Relaxed structures: Mg2Cd3S3Se2

In Mg2Cd3S3Se2, every Mg atom was replaced by Be or Zn. Each began in the structure of Mg2Cd3S3Se2, and the atoms and the lattice relaxed within its symmetry.

Mg2Cd3S3Se2 (R3m), relaxed in r2SCAN (our DFT code):
{"group": "R3m", "cell": {"a": 4.164, "c": 51.25}, "sites": [["Cd", "3a", 0, 0, 0.0012], ["Cd", "3a", 0, 0, 0.197], ["Cd", "3a", 0, 0, 0.5964], ["Mg", "3a", 0, 0, 0.4048], ["Mg", "3a", 0, 0, 0.8], ["S", "3a", 0, 0, 0.1472], ["S", "3a", 0, 0, 0.5468], ["S", "3a", 0, 0, 0.7522], ["Se", "3a", 0, 0, 0.3546], ["Se", "3a", 0, 0, 0.9497]]}

Mg2Cd3S3Se2 (R3m), relaxed in LDA (SIESTA):
{"group": "R3m", "cell": {"a": 4.13, "c": 50.585}, "sites": [["Cd", "3a", 0, 0, 0.4039], ["Cd", "3a", 0, 0, 0.8026], ["Cd", "3a", 0, 0, 0.9991], ["Mg", "3a", 0, 0, 0.1993], ["Mg", "3a", 0, 0, 0.5951], ["S", "3a", 0, 0, 0.2477], ["S", "3a", 0, 0, 0.4533], ["S", "3a", 0, 0, 0.8524], ["Se", "3a", 0, 0, 0.0507], ["Se", "3a", 0, 0, 0.6458]]}

Be2Cd3S3Se2 (R3m), relaxed in PBEsol (our DFT code):
{"group": "R3m", "cell": {"a": 3.874, "c": 49.572}, "sites": [["Be", "3a", 0, 0, 0.2052], ["Be", "3a", 0, 0, 0.592], ["Cd", "3a", 0, 0, 0.4049], ["Cd", "3a", 0, 0, 0.8097], ["Cd", "3a", 0, 0, 0.9944], ["S", "3a", 0, 0, 0.2469], ["S", "3a", 0, 0, 0.4546], ["S", "3a", 0, 0, 0.86], ["Se", "3a", 0, 0, 0.0462], ["Se", "3a", 0, 0, 0.636]]}

Zn2Cd3S3Se2 (R3m), relaxed in r2SCAN (our DFT code):
{"group": "R3m", "cell": {"a": 4.067, "c": 50.819}, "sites": [["Cd", "3a", 0, 0, 0.0029], ["Cd", "3a", 0, 0, 0.1946], ["Cd", "3a", 0, 0, 0.5959], ["S", "3a", 0, 0, 0.1446], ["S", "3a", 0, 0, 0.5464], ["S", "3a", 0, 0, 0.7523], ["Se", "3a", 0, 0, 0.358], ["Se", "3a", 0, 0, 0.9513], ["Zn", "3a", 0, 0, 0.406], ["Zn", "3a", 0, 0, 0.7981]]}

Zn2Cd3S3Se2 (R3m), relaxed in LDA (SIESTA):
{"group": "R3m", "cell": {"a": 4.017, "c": 50.21}, "sites": [["Cd", "3a", 0, 0, 0.4044], ["Cd", "3a", 0, 0, 0.8053], ["Cd", "3a", 0, 0, 0.9974], ["S", "3a", 0, 0, 0.2476], ["S", "3a", 0, 0, 0.4539], ["S", "3a", 0, 0, 0.8551], ["Se", "3a", 0, 0, 0.049], ["Se", "3a", 0, 0, 0.6422], ["Zn", "3a", 0, 0, 0.2015], ["Zn", "3a", 0, 0, 0.5937]]}
